Relaxed structures: Ca2RhAgN

In Ca2RhAgN, every Ag atom was replaced by Li, Cu or Au. Each began in the structure of Ca2RhAgN, and the atoms and the lattice relaxed within its symmetry.

Ca2RhAgN (P4/mmm), relaxed in LDA (VASP):
{"group": "P4/mmm", "cell": {"a": 4.901, "c": 3.741}, "sites": [["Ag", "1c", 0.5, 0.5, 0], ["Ca", "2e", 0, 0.5, 0.5], ["N", "1b", 0, 0, 0.5], ["Rh", "1a", 0, 0, 0]]}

Ca2RhAgN (P4/mmm), relaxed in SG4 (VASP):
{"group": "P4/mmm", "cell": {"a": 4.991, "c": 3.762}, "sites": [["Ag", "1c", 0.5, 0.5, 0], ["Ca", "2e", 0, 0.5, 0.5], ["N", "1b", 0, 0, 0.5], ["Rh", "1a", 0, 0, 0]]}

Ca2RhAgN (P4/mmm), relaxed in HSE06 (our DFT code):
{"group": "P4/mmm", "cell": {"a": 5.063, "c": 3.778}, "sites": [["Ag", "1c", 0.5, 0.5, 0], ["Ca", "2e", 0, 0.5, 0.5], ["N", "1b", 0, 0, 0.5], ["Rh", "1a", 0, 0, 0]]}

Ca2RhLiN (P4/mmm), relaxed in PBEsol (our DFT code):
{"group": "P4/mmm", "cell": {"a": 4.973, "c": 3.818}, "sites": [["Ca", "2e", 0, 0.5, 0.5], ["Li", "1c", 0.5, 0.5, 0], ["N", "1b", 0, 0, 0.5], ["Rh", "1a", 0, 0, 0]]}

Ca2RhLiN (P4/mmm), relaxed in LDA (VASP):
{"group": "P4/mmm", "cell": {"a": 4.898, "c": 3.793}, "sites": [["Ca", "2e", 0, 0.5, 0.5], ["Li", "1c", 0.5, 0.5, 0], ["N", "1b", 0, 0, 0.5], ["Rh", "1a", 0, 0, 0]]}

Ca2RhLiN (P4/mmm), relaxed in SG4 (VASP):
{"group": "P4/mmm", "cell": {"a": 4.995, "c": 3.812}, "sites": [["Ca", "2e", 0, 0.5, 0.5], ["Li", "1c", 0.5, 0.5, 0], ["N", "1b", 0, 0, 0.5], ["Rh", "1a", 0, 0, 0]]}

Ca2RhLiN (P4/mmm), relaxed in r2SCAN+D3(BJ)-ATM (our DFT code):
{"group": "P4/mmm", "cell": {"a": 4.993, "c": 3.837}, "sites": [["Ca", "2e", 0, 0.5, 0.5], ["Li", "1c", 0.5, 0.5, 0], ["N", "1b", 0, 0, 0.5], ["Rh", "1a", 0, 0, 0]]}

Ca2RhLiN (P4/mmm), relaxed in HSE06 (our DFT code):
{"group": "P4/mmm", "cell": {"a": 5.037, "c": 3.828}, "sites": [["Ca", "2e", 0, 0.5, 0.5], ["Li", "1c", 0.5, 0.5, 0], ["N", "1b", 0, 0, 0.5], ["Rh", "1a", 0, 0, 0]]}

Ca2RhCuN (P4/mmm), relaxed in PBEsol (our DFT code):
{"group": "P4/mmm", "cell": {"a": 4.907, "c": 3.747}, "sites": [["Ca", "2e", 0, 0.5, 0.5], ["Cu", "1c", 0.5, 0.5, 0], ["N", "1b", 0, 0, 0.5], ["Rh", "1a", 0, 0, 0]]}

Ca2RhCuN (P4/mmm), relaxed in LDA (VASP):
{"group": "P4/mmm", "cell": {"a": 4.836, "c": 3.724}, "sites": [["Ca", "2e", 0, 0.5, 0.5], ["Cu", "1c", 0.5, 0.5, 0], ["N", "1b", 0, 0, 0.5], ["Rh", "1a", 0, 0, 0]]}

Ca2RhCuN (P4/mmm), relaxed in SG4 (VASP):
{"group": "P4/mmm", "cell": {"a": 4.922, "c": 3.744}, "sites": [["Ca", "2e", 0, 0.5, 0.5], ["Cu", "1c", 0.5, 0.5, 0], ["N", "1b", 0, 0, 0.5], ["Rh", "1a", 0, 0, 0]]}

Ca2RhCuN (P4/mmm), relaxed in r2SCAN+D3(BJ)-ATM (our DFT code):
{"group": "P4/mmm", "cell": {"a": 4.926, "c": 3.762}, "sites": [["Ca", "2e", 0, 0.5, 0.5], ["Cu", "1c", 0.5, 0.5, 0], ["N", "1b", 0, 0, 0.5], ["Rh", "1a", 0, 0, 0]]}

Ca2RhCuN (P4/mmm), relaxed in HSE06 (our DFT code):
{"group": "P4/mmm", "cell": {"a": 4.991, "c": 3.763}, "sites": [["Ca", "2e", 0, 0.5, 0.5], ["Cu", "1c", 0.5, 0.5, 0], ["N", "1b", 0, 0, 0.5], ["Rh", "1a", 0, 0, 0]]}

Ca2RhAuN (P4/mmm), relaxed in PBEsol (our DFT code):
{"group": "P4/mmm", "cell": {"a": 4.958, "c": 3.748}, "sites": [["Au", "1c", 0.5, 0.5, 0], ["Ca", "2e", 0, 0.5, 0.5], ["N", "1b", 0, 0, 0.5], ["Rh", "1a", 0, 0, 0]]}

Ca2RhAuN (P4/mmm), relaxed in LDA (VASP):
{"group": "P4/mmm", "cell": {"a": 4.89, "c": 3.724}, "sites": [["Au", "1c", 0.5, 0.5, 0], ["Ca", "2e", 0, 0.5, 0.5], ["N", "1b", 0, 0, 0.5], ["Rh", "1a", 0, 0, 0]]}

Ca2RhAuN (P4/mmm), relaxed in SG4 (VASP):
{"group": "P4/mmm", "cell": {"a": 4.969, "c": 3.743}, "sites": [["Au", "1c", 0.5, 0.5, 0], ["Ca", "2e", 0, 0.5, 0.5], ["N", "1b", 0, 0, 0.5], ["Rh", "1a", 0, 0, 0]]}

Ca2RhAuN (P4/mmm), relaxed in r2SCAN+D3(BJ)-ATM (our DFT code):
{"group": "P4/mmm", "cell": {"a": 4.979, "c": 3.765}, "sites": [["Au", "1c", 0.5, 0.5, 0], ["Ca", "2e", 0, 0.5, 0.5], ["N", "1b", 0, 0, 0.5], ["Rh", "1a", 0, 0, 0]]}

Ca2RhAuN (P4/mmm), relaxed in HSE06 (our DFT code):
{"group": "P4/mmm", "cell": {"a": 5.038, "c": 3.762}, "sites": [["Au", "1c", 0.5, 0.5, 0], ["Ca", "2e", 0, 0.5, 0.5], ["N", "1b", 0, 0, 0.5], ["Rh", "1a", 0, 0, 0]]}

Ca2RhLiN (P4/mmm), held on the lattice of Ca2RhAgN, relaxed in r2SCAN (our DFT code):
{"group": "P4/mmm", "cell": {"a": 5.028, "c": 3.788}, "sites": [["Ca", "2e", 0, 0.5, 0.5], ["Li", "1c", 0.5, 0.5, 0], ["N", "1b", 0, 0, 0.5], ["Rh", "1a", 0, 0, 0]]}

Ca2RhLiN (P4/mmm), held on the lattice of Ca2RhAgN, relaxed in PBEsol (our DFT code):
{"group": "P4/mmm", "cell": {"a": 4.976, "c": 3.765}, "sites": [["Ca", "2e", 0, 0.5, 0.5], ["Li", "1c", 0.5, 0.5, 0], ["N", "1b", 0, 0, 0.5], ["Rh", "1a", 0, 0, 0]]}

Ca2RhLiN (P4/mmm), held on the lattice of Ca2RhAgN, relaxed in LDA (VASP):
{"group": "P4/mmm", "cell": {"a": 4.901, "c": 3.741}, "sites": [["Ca", "2e", 0, 0.5, 0.5], ["Li", "1c", 0.5, 0.5, 0], ["N", "1b", 0, 0, 0.5], ["Rh", "1a", 0, 0, 0]]}

Ca2RhLiN (P4/mmm), held on the lattice of Ca2RhAgN, relaxed in SG4 (VASP):
{"group": "P4/mmm", "cell": {"a": 4.991, "c": 3.762}, "sites": [["Ca", "2e", 0, 0.5, 0.5], ["Li", "1c", 0.5, 0.5, 0], ["N", "1b", 0, 0, 0.5], ["Rh", "1a", 0, 0, 0]]}

Ca2RhLiN (P4/mmm), held on the lattice of Ca2RhAgN, relaxed in r2SCAN+D3(BJ)-ATM (our DFT code):
{"group": "P4/mmm", "cell": {"a": 4.996, "c": 3.783}, "sites": [["Ca", "2e", 0, 0.5, 0.5], ["Li", "1c", 0.5, 0.5, 0], ["N", "1b", 0, 0, 0.5], ["Rh", "1a", 0, 0, 0]]}

Ca2RhLiN (P4/mmm), held on the lattice of Ca2RhAgN, relaxed in HSE06 (our DFT code):
{"group": "P4/mmm", "cell": {"a": 5.063, "c": 3.778}, "sites": [["Ca", "2e", 0, 0.5, 0.5], ["Li", "1c", 0.5, 0.5, 0], ["N", "1b", 0, 0, 0.5], ["Rh", "1a", 0, 0, 0]]}
